Relaxed structures: SnSb3

The crystal structure of SnSb3 was changed from R-3m to I4/mmm or Pmm2. The composition was held, and the atoms and the lattice relaxed within each structure's symmetry.

SnSb3 (R-3m), relaxed in r2SCAN (VASP):
{"group": "R-3m", "cell": {"a": 8.617, "c": 11.459}, "sites": [["Sb", "18h", 0.0063, 0.5032, 0.233], ["Sn", "6c", 0, 0, 0.2373]]}

SnSb3 (R-3m), relaxed in PBEsol (VASP):
{"group": "R-3m", "cell": {"a": 8.58, "c": 10.83}, "sites": [["Sb", "18h", 0.0048, 0.5024, 0.2415], ["Sn", "6c", 0, 0, 0.243]]}

SnSb3 (R-3m), relaxed in revTPSS (VASP):
{"group": "R-3m", "cell": {"a": 8.576, "c": 10.933}, "sites": [["Sb", "18h", 0.006, 0.503, 0.2399], ["Sn", "6c", 0, 0, 0.242]]}

SnSb3 (R-3m), relaxed in MS-PBEl (VASP):
{"group": "R-3m", "cell": {"a": 8.622, "c": 10.821}, "sites": [["Sb", "18h", 0.0053, 0.5026, 0.2433], ["Sn", "6c", 0, 0, 0.2417]]}

SnSb3 (R-3m), relaxed in HSE06 (VASP):
{"group": "R-3m", "cell": {"a": 8.539, "c": 11.56}, "sites": [["Sb", "18h", 0.0042, 0.5021, 0.2306], ["Sn", "6c", 0, 0, 0.2409]]}

SnSb3 (I4/mmm), unstable to distortion according to a learned potential, relaxed in r2SCAN (VASP):
{"group": "I4/mmm", "cell": {"a": 4.363, "c": 12.249}, "sites": [["Sb", "2b", 0, 0, 0.5], ["Sb", "4e", 0, 0, 0.2499], ["Sn", "2a", 0, 0, 0]]}

SnSb3 (I4/mmm), unstable to distortion according to a learned potential, relaxed in PBEsol (VASP):
{"group": "I4/mmm", "cell": {"a": 4.328, "c": 12.152}, "sites": [["Sb", "2b", 0, 0, 0.5], ["Sb", "4e", 0, 0, 0.25], ["Sn", "2a", 0, 0, 0]]}

SnSb3 (I4/mmm), unstable to distortion according to a learned potential, relaxed in revTPSS (VASP):
{"group": "I4/mmm", "cell": {"a": 4.328, "c": 12.155}, "sites": [["Sb", "2b", 0, 0, 0.5], ["Sb", "4e", 0, 0, 0.2501], ["Sn", "2a", 0, 0, 0]]}

SnSb3 (Pmm2), relaxed in revTPSS (VASP) (doubtful: it relaxed to a cell whose proportions differ from the given one's by over 8%):
{"group": "Pmm2", "cell": {"a": 4.309, "b": 6.085, "c": 4.361}, "sites": [["Sb", "1b", 0, 0.5, 0.0736], ["Sb", "1c", 0.5, 0, 0.5567], ["Sb", "1d", 0.5, 0.5, 0.5418], ["Sn", "1a", 0, 0, 0.0364]]}

SnSb3 (Pmm2), relaxed in HSE06 (VASP):
{"group": "Pmm2", "cell": {"a": 4.278, "b": 6.137, "c": 4.447}, "sites": [["Sb", "1b", 0, 0.5, 0.0931], ["Sb", "1c", 0.5, 0, 0.5622], ["Sb", "1d", 0.5, 0.5, 0.5297], ["Sn", "1a", 0, 0, 0.0234]]}
